Relaxed structures: InSc2AlO6

Biaxial strain was applied to InSc2AlO6 in the (0001) plane. Positive strain is tensile. The atoms and the rest of the lattice relaxed, so that the only stress is the imposed one.

InSc2AlO6 (R3), +0.5% biaxial strain in the (0001) plane, relaxed in LDA:
{"group": "R3", "cell": {"a": 5.187, "c": 13.779}, "sites": [["Al", "3a", 0, 0, 0.1517], ["In", "3a", 0, 0, 0.3656], ["O", "9b", 0.0065, 0.6221, 0.4178], ["O", "9b", 0.0161, 0.2989, 0.2427], ["Sc", "3a", 0, 0, 0.6437], ["Sc", "3a", 0, 0, 0.8576]]}

InSc2AlO6 (R3), +1% biaxial strain in the (0001) plane, relaxed in LDA:
{"group": "R3", "cell": {"a": 5.213, "c": 13.717}, "sites": [["Al", "3a", 0, 0, 0.1515], ["In", "3a", 0, 0, 0.3659], ["O", "9b", 0.0068, 0.6225, 0.4177], ["O", "9b", 0.0159, 0.2986, 0.2427], ["Sc", "3a", 0, 0, 0.6434], ["Sc", "3a", 0, 0, 0.8581]]}

InSc2AlO6 (R3), +1.5% biaxial strain in the (0001) plane, relaxed in LDA:
{"group": "R3", "cell": {"a": 5.239, "c": 13.656}, "sites": [["Al", "3a", 0, 0, 0.8486], ["In", "3a", 0, 0, 0.6338], ["O", "9b", 0.0508, 0.3683, 0.424], ["O", "9b", 0.051, 0.7105, 0.9157], ["Sc", "3a", 0, 0, 0.1414], ["Sc", "3a", 0, 0, 0.357]]}

InSc2AlO6 (R3), +1.5% biaxial strain in the (0001) plane, other dimensions held, relaxed in LDA:
{"group": "R3", "cell": {"a": 5.239, "c": 13.842}, "sites": [["Al", "3a", 0, 0, 0.8484], ["In", "3a", 0, 0, 0.6349], ["O", "9b", 0.0501, 0.368, 0.4238], ["O", "9b", 0.0505, 0.7099, 0.9153], ["Sc", "3a", 0, 0, 0.1427], ["Sc", "3a", 0, 0, 0.3567]]}
